Y2TaNbSe8 (C2)

This crystal was derived from LuNbO4 (C2/c) by replacing O by Se, then replacing 50% of the Nb by Ta in an ordered pattern, then replacing Lu by Y.

How was it computed?
Structure relaxed by r2SCAN in a DFT program. Relaxed separately: the hybrid HSE06, PBEsol and the machine-learned potential PET-OMAD-S.

Computing times, on virtual CPUs of a shared AMD EPYC server
Method | k-points | One run
r2SCAN | 5×5×6 | 3.5 min on 2 CPUs
PBEsol | 5×5×6 | 2.3 min on 1 CPU
HSE06 | 5×5×6 | 2.3 min on 16 CPUs
PET-OMAD-S | n/a | under 1 s on 1 CPU
One run is the wall time to compute the 12-atom cell from scratch, at fixed geometry with those k-points, plus any analysis of its bands, orbitals and charges, which differs between methods.

The density of states is a broadened average over interpolated bands, and can be 20% or more from the value at the Fermi level itself.

Where are the atoms?
{"space_group": "C2 (No. 5)", "abc_angstrom": [8.18, 14.168, 6.426], "angles": [90, 126.5, 90], "sites": [["Se", "4c", 0.128, 0.2912, 0.8678], ["Se", "4c", 0.3706, 0.2086, 0.6292], ["Se", "4c", 0.2441, 0.0351, 0.0136], ["Se", "4c", 0.254, 0.4659, 0.4877], ["Ta", "2b", 0, 0.5838, 0.5], ["Nb", "2a", 0, 0.4148, 0], ["Y", "2b", 0, 0.1292, 0.5], ["Y", "2a", 0, 0.8706, 0]]}

What is known of its stability?
At 0 K, r2SCAN finds no imaginary vibration at the zone centre.

What does the calculation predict?
Band gap (eV): r2SCAN gives 0.19, HSE06 gives 0.42, PBEsol gives 0.00
Formation energy (eV/atom): r2SCAN gives −1.303, HSE06 gives −1.261, PBEsol gives −1.107, PET-OMAD-S gives −1.105
Volume per atom (Å³): r2SCAN gives 24.94, HSE06 gives 24.73, PBEsol gives 23.90, PET-OMAD-S gives 23.84
Bulk modulus (GPa): PBEsol gives 68, PET-OMAD-S gives 65
Density of states within 0.4 eV of E_F (states/eV per atom): PBEsol gives 0.14
Shear modulus (GPa): PBEsol gives 28, PET-OMAD-S gives 27